Relaxed structures: PbCdSnTe4

In PbCdSnTe4, every Sn atom was replaced by Si or Zr. Each began in the structure of PbCdSnTe4, and the atoms and the lattice relaxed within its symmetry.

PbCdSnTe4 (R3m), unstable to distortion according to a learned potential, relaxed in PBEsol (VASP):
{"group": "R3m", "cell": {"a": 4.365, "c": 38.524}, "sites": [["Cd", "3a", 0, 0, 0.4312], ["Pb", "3a", 0, 0, 0.0021], ["Sn", "3a", 0, 0, 0.5683], ["Te", "3a", 0, 0, 0.1352], ["Te", "3a", 0, 0, 0.2845], ["Te", "3a", 0, 0, 0.7187], ["Te", "3a", 0, 0, 0.86]]}

PbCdSnTe4 (R3m), unstable to distortion according to a learned potential, relaxed in rev-vdW-DF2 (CP2K):
{"group": "R3m", "cell": {"a": 4.474, "c": 39.561}, "sites": [["Cd", "3a", 0, 0, 0.4313], ["Pb", "3a", 0, 0, 0.0021], ["Sn", "3a", 0, 0, 0.5682], ["Te", "3a", 0, 0, 0.1341], ["Te", "3a", 0, 0, 0.2854], ["Te", "3a", 0, 0, 0.7186], ["Te", "3a", 0, 0, 0.8603]]}

PbCdSiTe4 (R3m), unstable to distortion according to a learned potential, relaxed in rev-vdW-DF2 (CP2K):
{"group": "R3m", "cell": {"a": 4.321, "c": 39.037}, "sites": [["Cd", "3a", 0, 0, 0.5677], ["Pb", "3a", 0, 0, 0.0008], ["Si", "3a", 0, 0, 0.4321], ["Te", "3a", 0, 0, 0.1348], ["Te", "3a", 0, 0, 0.2817], ["Te", "3a", 0, 0, 0.7215], ["Te", "3a", 0, 0, 0.8614]]}

PbCdZrTe4 (R3m), unstable to distortion according to a learned potential, relaxed in rev-vdW-DF2 (CP2K):
{"group": "R3m", "cell": {"a": 4.233, "c": 44.499}, "sites": [["Cd", "3a", 0, 0, 0.567], ["Pb", "3a", 0, 0, 0.9946], ["Te", "3a", 0, 0, 0.1321], ["Te", "3a", 0, 0, 0.2861], ["Te", "3a", 0, 0, 0.7224], ["Te", "3a", 0, 0, 0.8696], ["Zr", "3a", 0, 0, 0.4282]]}
